Relaxed structures: YScAlN3

A uniaxial stress strained YScAlN3 along [1-100]. Positive strain is tensile. The atoms and the rest of the lattice relaxed, so that the only stress is the imposed one.

YScAlN3 (P3m1), -2.4% uniaxial strain along [1-100], relaxed in LDA (VASP):
{"group": "Cm", "cell": {"a": 5.336, "b": 3.184, "c": 7.683, "beta": 90.4}, "sites": [["Al", "2a", 0.1682, 0.5, 0.3398], ["N", "2a", 0.1642, 0.5, 0.8189], ["N", "2a", 0.34, 0, 0.1972], ["N", "2a", 0.4946, 0.5, 0.4858], ["Sc", "2a", 0.33, 0, 0.6504], ["Y", "2a", 0.0031, 0, 0.0079]]}

YScAlN3 (P3m1), -1.2% uniaxial strain along [1-100], relaxed in LDA (VASP):
{"group": "Cm", "cell": {"a": 5.402, "b": 3.17, "c": 7.666, "beta": 90.24}, "sites": [["Al", "2a", 0.1675, 0.5, 0.3398], ["N", "2a", 0.1654, 0.5, 0.819], ["N", "2a", 0.3368, 0, 0.1971], ["N", "2a", 0.4971, 0.5, 0.4858], ["Sc", "2a", 0.3316, 0, 0.6504], ["Y", "2a", 0.0016, 0, 0.0079]]}

YScAlN3 (P3m1), +1.2% uniaxial strain along [1-100], relaxed in LDA (VASP):
{"group": "Cm", "cell": {"a": 5.533, "b": 3.143, "c": 7.638, "beta": 90.32}, "sites": [["Al", "2a", 0.3343, 0, 0.3397], ["N", "2a", 0.1705, 0.5, 0.1967], ["N", "2a", 0.332, 0, 0.8192], ["N", "2a", 0.4967, 0.5, 0.4862], ["Sc", "2a", 0.1648, 0.5, 0.6504], ["Y", "2a", 0.0017, 0, 0.0078]]}

YScAlN3 (P3m1), +2.4% uniaxial strain along [1-100], relaxed in LDA (VASP):
{"group": "Cm", "cell": {"a": 5.599, "b": 3.13, "c": 7.627, "beta": 90.71}, "sites": [["Al", "2a", 0.3355, 0, 0.3395], ["N", "2a", 0.1745, 0.5, 0.1964], ["N", "2a", 0.3305, 0, 0.8195], ["N", "2a", 0.4932, 0.5, 0.4866], ["Sc", "2a", 0.1631, 0.5, 0.6503], ["Y", "2a", 0.0033, 0, 0.0076]]}

YScAlN3 (P3m1), +2.4% uniaxial strain along [1-100], other dimensions held, relaxed in LDA (VASP):
{"group": "Cm", "cell": {"a": 5.599, "b": 3.157, "c": 7.651, "beta": 90.0}, "sites": [["Al", "2a", 0.3348, 0, 0.3395], ["N", "2a", 0.1714, 0.5, 0.1962], ["N", "2a", 0.3315, 0, 0.8196], ["N", "2a", 0.4959, 0.5, 0.4866], ["Sc", "2a", 0.1645, 0.5, 0.6504], ["Y", "2a", 0.0019, 0, 0.0076]]}
